Relaxed structures: VB

Films of VB with (110) faces were cut to different thicknesses. Each has the bulk's composition, and bare surfaces. The in-plane lattice was held at the bulk's, and all atoms relaxed.

The (110) surface of VB (Fm-3m), 6.1 Å film, relaxed in PBE (VASP):
8
Lattice="3.0287 0 0 0 4.2832 0 0 0 17.5402" pbc="T T F"
B 1.514 0 6.427
V 1.514 2.142 6.701
V 0 0 7.945
B 0 2.142 8.054
B 1.514 0 9.486
V 1.514 2.142 9.595
V 0 0 10.839
B 0 2.142 11.113

The (110) surface of VB (Fm-3m), 7.6 Å film, relaxed in PBE (VASP):
10
Lattice="3.0287 0 0 0 4.2832 0 0 0 19.0536" pbc="T T F"
B 1.514 0 6.436
V 1.514 2.142 6.636
V 0 0 8.009
B 0 2.142 7.989
B 1.514 0 9.527
V 1.514 2.142 9.527
V 0 0 11.044
B 0 2.142 11.065
V 1.514 2.142 12.417
B 1.514 0 12.618

The (110) surface of VB (Fm-3m), 9.1 Å film, relaxed in PBE (VASP):
12
Lattice="3.0287 0 0 0 4.2832 0 0 0 20.567" pbc="T T F"
B 1.514 0 6.433
V 1.514 2.142 6.634
V 0 0 8.008
B 0 2.142 8.001
B 1.514 0 9.502
V 1.514 2.142 9.547
V 0 0 11.02
B 0 2.142 11.065
B 1.514 0 12.566
V 1.514 2.142 12.559
V 0 0 13.933
B 0 2.142 14.134

The (110) surface of VB (Fm-3m), 10.6 Å film, relaxed in PBE (VASP):
14
Lattice="3.0287 0 0 0 4.2832 0 0 0 22.0804" pbc="T T F"
B 1.514 0 6.449
V 1.514 2.142 6.634
V 0 0 8.006
B 0 2.142 7.992
B 1.514 0 9.516
V 1.514 2.142 9.552
V 0 0 11.04
B 0 2.142 11.04
V 1.514 2.142 12.529
B 1.514 0 12.565
V 0 0 14.074
B 0 2.142 14.089
V 1.514 2.142 15.447
B 1.514 0 15.632
